Relaxed structures: YV2Ge2

In YV2Ge2, every V atom was replaced by Ti or Nb. Each began in the structure of YV2Ge2, and the atoms and the lattice relaxed within its symmetry.

YV2Ge2 (I4/mmm), relaxed in PBEsol (our DFT code):
{"group": "I4/mmm", "cell": {"a": 3.832, "c": 11.482}, "sites": [["Ge", "4e", 0, 0, 0.3903], ["V", "4d", 0, 0.5, 0.25], ["Y", "2a", 0, 0, 0]]}

YV2Ge2 (I4/mmm), relaxed in LDA (VASP):
{"group": "I4/mmm", "cell": {"a": 3.8, "c": 11.451}, "sites": [["Ge", "4e", 0, 0, 0.3902], ["V", "4d", 0, 0.5, 0.25], ["Y", "2a", 0, 0, 0]]}

YV2Ge2 (I4/mmm), relaxed in rSCAN (VASP):
{"group": "I4/mmm", "cell": {"a": 3.87, "c": 11.538}, "sites": [["Ge", "4e", 0, 0, 0.3896], ["V", "4d", 0, 0.5, 0.25], ["Y", "2a", 0, 0, 0]]}

YV2Ge2 (I4/mmm), relaxed in mBEEF (VASP):
{"group": "I4/mmm", "cell": {"a": 3.872, "c": 11.481}, "sites": [["Ge", "4e", 0, 0, 0.3891], ["V", "4d", 0, 0.5, 0.25], ["Y", "2a", 0, 0, 0]]}

YV2Ge2 (I4/mmm), relaxed in HSE12s (our DFT code):
{"group": "I4/mmm", "cell": {"a": 3.841, "c": 11.533}, "sites": [["Ge", "4e", 0, 0, 0.3904], ["V", "4d", 0, 0.5, 0.25], ["Y", "2a", 0, 0, 0]]}

YV2Ge2 (I4/mmm), relaxed in HSE06 (our DFT code):
{"group": "I4/mmm", "cell": {"a": 3.851, "c": 11.526}, "sites": [["Ge", "4e", 0, 0, 0.3901], ["V", "4d", 0, 0.5, 0.25], ["Y", "2a", 0, 0, 0]]}

YTi2Ge2 (I4/mmm), relaxed in PBEsol (our DFT code):
{"group": "I4/mmm", "cell": {"a": 3.994, "c": 11.668}, "sites": [["Ge", "4e", 0, 0, 0.3927], ["Ti", "4d", 0, 0.5, 0.25], ["Y", "2a", 0, 0, 0]]}

YTi2Ge2 (I4/mmm), relaxed in LDA (VASP):
{"group": "I4/mmm", "cell": {"a": 3.951, "c": 11.641}, "sites": [["Ge", "4e", 0, 0, 0.3929], ["Ti", "4d", 0, 0.5, 0.25], ["Y", "2a", 0, 0, 0]]}

YTi2Ge2 (I4/mmm), relaxed in rSCAN (VASP):
{"group": "I4/mmm", "cell": {"a": 4.048, "c": 11.684}, "sites": [["Ge", "4e", 0, 0, 0.3912], ["Ti", "4d", 0, 0.5, 0.25], ["Y", "2a", 0, 0, 0]]}

YTi2Ge2 (I4/mmm), relaxed in mBEEF (VASP):
{"group": "I4/mmm", "cell": {"a": 4.031, "c": 11.72}, "sites": [["Ge", "4e", 0, 0, 0.392], ["Ti", "4d", 0, 0.5, 0.25], ["Y", "2a", 0, 0, 0]]}

YTi2Ge2 (I4/mmm), relaxed in HSE06 (our DFT code):
{"group": "I4/mmm", "cell": {"a": 4.056, "c": 11.62}, "sites": [["Ge", "4e", 0, 0, 0.3903], ["Ti", "4d", 0, 0.5, 0.25], ["Y", "2a", 0, 0, 0]]}

YNb2Ge2 (I4/mmm), relaxed in PBEsol (our DFT code):
{"group": "I4/mmm", "cell": {"a": 3.992, "c": 11.939}, "sites": [["Ge", "4e", 0, 0, 0.3974], ["Nb", "4d", 0, 0.5, 0.25], ["Y", "2a", 0, 0, 0]]}

YNb2Ge2 (I4/mmm), relaxed in LDA (VASP):
{"group": "I4/mmm", "cell": {"a": 3.975, "c": 11.913}, "sites": [["Ge", "4e", 0, 0, 0.3976], ["Nb", "4d", 0, 0.5, 0.25], ["Y", "2a", 0, 0, 0]]}

YNb2Ge2 (I4/mmm), relaxed in rSCAN (VASP):
{"group": "I4/mmm", "cell": {"a": 4.046, "c": 11.999}, "sites": [["Ge", "4e", 0, 0, 0.397], ["Nb", "4d", 0, 0.5, 0.25], ["Y", "2a", 0, 0, 0]]}

YNb2Ge2 (I4/mmm), relaxed in mBEEF (VASP):
{"group": "I4/mmm", "cell": {"a": 4.012, "c": 11.958}, "sites": [["Ge", "4e", 0, 0, 0.3966], ["Nb", "4d", 0, 0.5, 0.25], ["Y", "2a", 0, 0, 0]]}

YNb2Ge2 (I4/mmm), relaxed in HSE12s (our DFT code):
{"group": "I4/mmm", "cell": {"a": 4.029, "c": 11.944}, "sites": [["Ge", "4e", 0, 0, 0.3966], ["Nb", "4d", 0, 0.5, 0.25], ["Y", "2a", 0, 0, 0]]}

YNb2Ge2 (I4/mmm), relaxed in HSE06 (our DFT code):
{"group": "I4/mmm", "cell": {"a": 4.03, "c": 11.955}, "sites": [["Ge", "4e", 0, 0, 0.3966], ["Nb", "4d", 0, 0.5, 0.25], ["Y", "2a", 0, 0, 0]]}

YNb2Ge2 (I4/mmm), held on the lattice of YV2Ge2, relaxed in r2SCAN (our DFT code):
{"group": "I4/mmm", "cell": {"a": 3.875, "c": 11.524}, "sites": [["Ge", "4e", 0, 0, 0.3994], ["Nb", "4d", 0, 0.5, 0.25], ["Y", "2a", 0, 0, 0]]}

YNb2Ge2 (I4/mmm), held on the lattice of YV2Ge2, relaxed in PBEsol (our DFT code):
{"group": "I4/mmm", "cell": {"a": 3.832, "c": 11.482}, "sites": [["Ge", "4e", 0, 0, 0.3996], ["Nb", "4d", 0, 0.5, 0.25], ["Y", "2a", 0, 0, 0]]}

YNb2Ge2 (I4/mmm), held on the lattice of YV2Ge2, relaxed in LDA (VASP):
{"group": "I4/mmm", "cell": {"a": 3.8, "c": 11.451}, "sites": [["Ge", "4e", 0, 0, 0.4], ["Nb", "4d", 0, 0.5, 0.25], ["Y", "2a", 0, 0, 0]]}

YNb2Ge2 (I4/mmm), held on the lattice of YV2Ge2, relaxed in rSCAN (VASP):
{"group": "I4/mmm", "cell": {"a": 3.87, "c": 11.538}, "sites": [["Ge", "4e", 0, 0, 0.3994], ["Nb", "4d", 0, 0.5, 0.25], ["Y", "2a", 0, 0, 0]]}

YNb2Ge2 (I4/mmm), held on the lattice of YV2Ge2, relaxed in mBEEF (VASP):
{"group": "I4/mmm", "cell": {"a": 3.872, "c": 11.48}, "sites": [["Ge", "4e", 0, 0, 0.3988], ["Nb", "4d", 0, 0.5, 0.25], ["Y", "2a", 0, 0, 0]]}

YNb2Ge2 (I4/mmm), held on the lattice of YV2Ge2, relaxed in HSE06 (our DFT code):
{"group": "I4/mmm", "cell": {"a": 3.851, "c": 11.525}, "sites": [["Ge", "4e", 0, 0, 0.3992], ["Nb", "4d", 0, 0.5, 0.25], ["Y", "2a", 0, 0, 0]]}
